K2NaMn2O4 (Fddd)

The starting structure is that of K3Fe2O4 (Fddd), with Fe replaced by Mn, and the K on one of its sites replaced by Na.

Method
VASP relaxed the atoms and the lattice in PBE+U, with PBE PAW potentials (O, Na_pv, K_sv, Mn_pv), a 520 eV cutoff, Gaussian smearing of 0.05 eV, U = 3.9 eV on Mn d and 4×4×4 k-points along the computed cell's own vectors. r2SCAN was run once at that geometry, with no U, from the same starting spins. The spins are collinear and spin–orbit coupling is left out, so no moment has an orbital part. An atom's moment is the part within a sphere round it, so the atoms' moments needn't add up to the cell's. In a test, such moments on V to Ni lay typically 0.2 to 0.4 μB from measured ordered moments. In a test, a search of spin orders like the one below ended with antiparallel spins for three in four known antiferromagnets, and with parallel ones for seven in eight ferromagnets.

Computing times, on virtual CPUs of a shared Intel Xeon server
Method | k-points | Work | Runs | Total CPU time
PBE+U (VASP) | 4×4×4 | 1 cell of 18 atoms, relaxed | 5 | 2.2 h
r2SCAN (VASP) | 4×4×4 | 1 cell of 18 atoms, fixed geometry | 1 | 41 min
A total includes any relaxation, mostly from another method's geometry, and further runs for band edges, spin states, other properties or references, whose cells and meshes can differ.

In a metal, r2SCAN tends to overstate moments. The PBE+U formation energy is against the pure elements, each relaxed by the same method but with no U on Mn. It includes the fitted corrections of Wang et al. (2021) that the Materials Project uses: −0.687 eV for each O and −1.668 eV for each Mn. In a test on known compounds, such values lay typically 0.05 eV per atom from measured enthalpies, and over 0.18 in one case of ten. It doesn't show whether the crystal is stable against other compounds.

Structure
The crystal is orthorhombic, Fddd (No. 70, origin choice 1), with a = 6.252 Å, b = 11.712 Å, c = 16.220 Å. These and the sites are of the conventional cell, and the computed one has 18 atoms.

Element | Site | Position | Spin moment in PBE+U (μB) | Spin moment in r2SCAN (μB)
O | 16c | 0.1250, 0.1250, 0.1250 | 0.00 | 0.07
O | 16f | 0, 0.3217, 0 | −0.02 | 0.05
Na | 8a | 0, 0, 0 | 0.00 | 0.00
K | 16g | 0, 0, 0.3922 | 0.00 | 0.00
Mn | 16g | 0, 0, 0.1940 | 4.27 | 4.10

Results
Property | Method and value
Net spin moment of the 18-atom cell | PBE+U gives 18.00 μB, r2SCAN gives 18.00 μB
Formation energy | PBE+U gives −1.761 eV/atom
Volume | PBE+U gives 16.50 Å³ per atom

In PBE+U the state given has parallel spins, and no gap or one of under 0.1 eV. Its spins started with sizes of 5 μB on Mn. The crystal was first relaxed from a start with parallel spins, and two other patterns of signs were then tried at that geometry. The first state is the one given. The nearest other had antiparallel spins that cancel, and lay 93 meV per atom of Mn above it. An order that wasn't tried may lie lower. The relaxation kept the symmetry of the atoms and their starting spins. Any distortions of under 0.02 Å were then averaged out.